Relaxed structures: ScPtIn

One point defect at a time was put into ScPtIn: In-on-Sc antisite; In vacancy. The perfect cell has 27 atoms. Its lattice was held, and the atoms relaxed.

ScPtIn (P31m), relaxed in PBEsol (VASP):
{"group": "P31m", "cell": {"a": 7.56, "c": 3.446}, "sites": [["In", "3c", 0, 0.2751, 0.5001], ["Pt", "1a", 0, 0, 0.0001], ["Pt", "2b", "1/3", "2/3", 0.4998], ["Sc", "3c", 0, 0.6025, 0]]}

A neutral In-on-Sc antisite in ScPtIn (P31m), 27-atom cell, relaxed in PBEsol (VASP):
27
Lattice="-3.78 6.5471 3.4458 -3.78 -6.5471 3.4458 7.5599 0 3.4458" pbc="T T T"
Pt -0.03 0 0.029
In 2.08 0 1.69
In -1.054 -1.812 1.751
In -1.054 1.812 1.751
Sc 1.544 -2.575 3.438
Pt 0.002 0 3.44
Sc 4.56 0 3.435
Sc 1.544 2.575 3.438
Sc -2.339 -3.954 3.452
Sc -3.017 0 3.471
Sc -2.339 3.954 3.452
Pt 0.009 -4.372 5.137
In -1.012 -1.839 5.125
In -1.012 1.839 5.125
Pt 0.009 4.372 5.137
In 2.763 -4.741 5.183
Pt -3.785 -2.187 5.203
Pt 3.773 -2.164 5.169
In -5.521 0 5.185
In 2.067 0 5.183
Pt -3.785 2.187 5.203
Pt 3.773 2.164 5.169
In 2.763 4.741 5.183
Sc 1.515 -2.619 6.895
In -2.928 0 6.88
Pt -0.043 0 6.861
Sc 1.515 2.619 6.895

A neutral In vacancy in ScPtIn (P31m), 27-atom cell, relaxed in PBEsol (VASP):
26
Lattice="-3.78 6.5471 3.4458 -3.78 -6.5471 3.4458 7.5599 0 3.4458" pbc="T T T"
In -1.027 -1.778 1.679
In 1.967 0.023 1.882
In -0.964 1.715 1.882
Sc 1.603 2.776 3.432
Pt -3.744 -6.485 3.454
Sc -2.241 -3.881 3.462
Sc 1.397 -2.629 3.499
Sc -2.975 -0.105 3.499
Sc 4.597 0.081 3.45
Sc -2.228 4.022 3.45
Pt -0.141 -0.244 3.705
Pt 3.791 -2.202 5.107
In 2.143 0.028 5.147
In -1.047 1.87 5.147
Pt -3.802 2.182 5.107
Pt 0.014 -4.414 5.175
Pt -3.83 -2.195 5.175
Pt 3.844 2.23 5.217
Pt 0.009 4.444 5.217
In 2.779 4.814 5.189
Pt -0.098 -0.169 6.65
Sc 1.513 2.621 6.837
Sc 1.513 -2.655 6.852
Sc -3.056 -0.018 6.852
In 1.989 0.034 8.491
In -0.965 1.739 8.491
